Relaxed structures: IrPt3

Films of IrPt3 were cut with (111) or (311) faces. Each has the bulk's composition, and bare surfaces. The in-plane lattice was held at the bulk's, and all atoms relaxed.

IrPt3 (Pm-3m), relaxed in r2SCAN+D3(BJ):
{"group": "Pm-3m", "cell": {"a": 3.899}, "sites": [["Ir", "1a", 0, 0, 0], ["Pt", "3c", 0, 0.5, 0.5]]}

The (111) surface of IrPt3 (Pm-3m), 13.5 Å film, relaxed in r2SCAN:
24
Lattice="5.5372 0 0 -2.7686 4.7953 0 0 0 24.2465" pbc="T T F"
Pt 0 1.604 6.454
Pt -1.38 3.993 6.454
Pt 1.38 3.993 6.454
Ir 2.769 1.598 6.582
Ir 0 3.197 8.733
Pt 1.384 0.799 8.758
Pt 4.153 0.799 8.758
Pt 2.769 3.197 8.758
Ir 0 0 10.979
Pt 2.769 0 10.999
Pt -1.384 2.398 10.999
Pt 1.384 2.398 10.999
Pt 0 1.599 13.248
Pt -1.384 3.996 13.248
Pt 1.384 3.996 13.248
Ir 2.769 1.598 13.267
Pt 1.385 0.8 15.488
Pt 4.152 0.8 15.488
Ir 0 3.197 15.513
Pt 2.769 3.196 15.488
Ir 0 0 17.664
Pt -1.38 2.4 17.792
Pt 1.38 2.4 17.792
Pt 0 4.79 17.792

The (111) surface of IrPt3 (Pm-3m), 13.5 Å film, relaxed in PBEsol:
24
Lattice="5.5096 0 0 -2.7548 4.7715 0 0 0 24.2465" pbc="T T F"
Pt 0 1.594 6.488
Pt -1.374 3.974 6.488
Pt 1.374 3.974 6.488
Ir 2.755 1.59 6.603
Pt 1.377 0.795 8.772
Pt 4.133 0.795 8.772
Ir 0 3.181 8.751
Pt 2.755 3.182 8.772
Ir 0 0 10.988
Pt 2.755 0 11.003
Pt -1.377 2.386 11.003
Pt 1.377 2.386 11.003
Pt 0 1.591 13.243
Pt -1.377 3.976 13.243
Pt 1.377 3.976 13.243
Ir 2.755 1.59 13.259
Pt 1.378 0.796 15.474
Pt 4.131 0.796 15.474
Ir 0 3.181 15.495
Pt 2.755 3.18 15.474
Ir 0 0 17.643
Pt -1.374 2.388 17.758
Pt 1.374 2.388 17.758
Pt 0 4.767 17.758

The (111) surface of IrPt3 (Pm-3m), 13.5 Å film, relaxed in r2SCAN+D3(BJ):
24
Lattice="5.5136 0 0 -2.7568 4.7749 0 0 0 24.2465" pbc="T T F"
Pt 0 1.597 6.463
Pt -1.374 3.977 6.463
Pt 1.374 3.977 6.463
Ir 2.757 1.592 6.59
Ir 0 3.183 8.743
Pt 1.378 0.795 8.767
Pt 4.136 0.795 8.767
Pt 2.757 3.184 8.767
Ir 0 0 10.984
Pt 2.757 0 11.003
Pt -1.378 2.388 11.003
Pt 1.378 2.388 11.003
Pt 0 1.592 13.244
Pt -1.378 3.979 13.244
Pt 1.378 3.979 13.244
Ir 2.757 1.592 13.262
Pt 1.379 0.796 15.48
Pt 4.134 0.796 15.48
Ir 0 3.183 15.503
Pt 2.757 3.182 15.48
Ir 0 0 17.657
Pt -1.374 2.39 17.784
Pt 1.374 2.39 17.784
Pt 0 4.77 17.784

The (311) surface of IrPt3 (Pm-3m), 11.7 Å film, relaxed in r2SCAN:
40
Lattice="5.5372 0 0 -2.7686 9.1824 0 0 0 23.5719" pbc="T T F"
Pt 2.769 6.73 6.618
Pt 1.362 2.259 6.689
Pt 4.176 2.259 6.689
Ir 0 6.839 6.68
Pt 0 4.39 7.399
Pt -1.389 8.878 7.461
Pt 1.389 8.878 7.461
Ir 2.769 4.285 7.571
Ir 0 1.632 8.901
Pt 2.769 1.591 8.887
Pt -1.376 6.27 8.892
Pt 1.376 6.27 8.892
Pt 1.386 3.734 9.977
Pt 4.151 3.734 9.977
Pt 2.769 8.344 9.993
Ir 0 8.33 10.053
Pt 1.38 1.253 11.2
Pt 4.158 1.253 11.2
Pt 0 5.816 11.195
Ir 2.769 5.827 11.195
Ir 0 3.356 12.377
Pt 2.769 3.366 12.377
Pt -1.389 7.929 12.372
Pt 1.389 7.929 12.372
Ir 2.769 0.853 13.519
Pt 0 0.838 13.579
Pt -1.382 5.448 13.595
Pt 1.382 5.448 13.595
Pt 1.393 2.912 14.68
Pt 4.144 2.912 14.68
Pt 0 7.591 14.685
Ir 2.769 7.55 14.671
Ir 0 4.898 16.001
Pt 1.38 0.304 16.111
Pt 4.157 0.304 16.111
Pt 2.769 4.792 16.173
Ir 2.769 2.344 16.892
Pt -1.407 6.924 16.883
Pt 1.407 6.924 16.883
Pt 0 2.453 16.954

The (311) surface of IrPt3 (Pm-3m), 11.7 Å film, relaxed in PBEsol:
40
Lattice="5.5096 0 0 -2.7548 9.1367 0 0 0 23.5719" pbc="T T F"
Pt 2.755 6.678 6.642
Pt 1.36 2.221 6.704
Pt 4.149 2.221 6.704
Ir 0 6.774 6.696
Pt 0 4.337 7.463
Pt -1.379 8.808 7.524
Pt 1.379 8.808 7.524
Ir 2.755 4.246 7.599
Ir 0 1.627 8.909
Pt 2.755 1.596 8.904
Pt -1.371 6.235 8.908
Pt 1.371 6.235 8.908
Pt 1.378 3.72 9.985
Pt 4.131 3.72 9.985
Pt 2.755 8.305 10.004
Ir 0 8.292 10.052
Pt 1.373 1.248 11.208
Pt 4.136 1.248 11.208
Pt 0 5.787 11.206
Ir 2.755 5.8 11.206
Ir 0 3.336 12.366
Pt 2.755 3.35 12.366
Pt -1.382 7.889 12.364
Pt 1.382 7.889 12.364
Ir 2.755 0.845 13.519
Pt 0 0.832 13.568
Pt -1.377 5.417 13.587
Pt 1.377 5.417 13.587
Pt 1.384 2.901 14.664
Pt 4.125 2.901 14.664
Pt 0 7.541 14.668
Ir 2.755 7.51 14.663
Pt 1.376 0.329 16.048
Pt 4.134 0.329 16.048
Ir 0 4.891 15.973
Pt 2.755 4.8 16.109
Ir 2.755 2.362 16.876
Pt 0 2.458 16.93
Pt -1.394 6.915 16.868
Pt 1.394 6.915 16.868

The (311) surface of IrPt3 (Pm-3m), 11.7 Å film, relaxed in r2SCAN+D3(BJ):
40
Lattice="5.5136 0 0 -2.7568 9.1433 0 0 0 23.5719" pbc="T T F"
Pt 2.757 6.683 6.615
Pt 1.358 2.228 6.683
Pt 4.156 2.228 6.683
Ir 0 6.788 6.676
Pt 0 4.35 7.425
Pt -1.382 8.823 7.485
Pt 1.382 8.823 7.485
Ir 2.757 4.25 7.586
Ir 0 1.626 8.902
Pt 2.757 1.589 8.891
Pt -1.371 6.241 8.895
Pt 1.371 6.241 8.895
Pt 1.38 3.72 9.984
Pt 4.134 3.72 9.984
Pt 2.757 8.307 10.001
Ir 0 8.294 10.057
Pt 1.374 1.248 11.201
Pt 4.14 1.248 11.201
Pt 0 5.792 11.199
Ir 2.757 5.804 11.198
Ir 0 3.339 12.373
Pt 2.757 3.351 12.373
Pt -1.383 7.895 12.371
Pt 1.383 7.895 12.371
Ir 2.757 0.849 13.515
Pt 0 0.836 13.571
Pt -1.377 5.423 13.588
Pt 1.377 5.423 13.588
Pt 1.386 2.902 14.677
Pt 4.128 2.902 14.677
Ir 2.757 7.517 14.67
Pt 0 7.555 14.681
Ir 0 4.893 15.986
Pt 1.375 0.321 16.087
Pt 4.139 0.321 16.087
Pt 2.757 4.793 16.147
Ir 2.757 2.355 16.896
Pt -1.399 6.915 16.889
Pt 1.399 6.915 16.889
Pt 0 2.46 16.957
